Relaxed structures: Ba2ZrTiO6

In Ba2ZrTiO6, every Ba atom was replaced by Sr or Pb. Each began in the structure of Ba2ZrTiO6, and the atoms and the lattice relaxed within its symmetry.

Pb2ZrTiO6 (P4/mmm), held on the lattice of Ba2ZrTiO6, relaxed in PBEsol (VASP):
{"group": "P4/mmm", "cell": {"a": 5.764, "c": 4.112}, "sites": [["O", "1b", 0, 0, 0.5], ["O", "1d", 0.5, 0.5, 0.5], ["O", "4j", 0.2582, 0.2582, 0], ["Pb", "2e", 0, 0.5, 0.5], ["Ti", "1c", 0.5, 0.5, 0], ["Zr", "1a", 0, 0, 0]]}
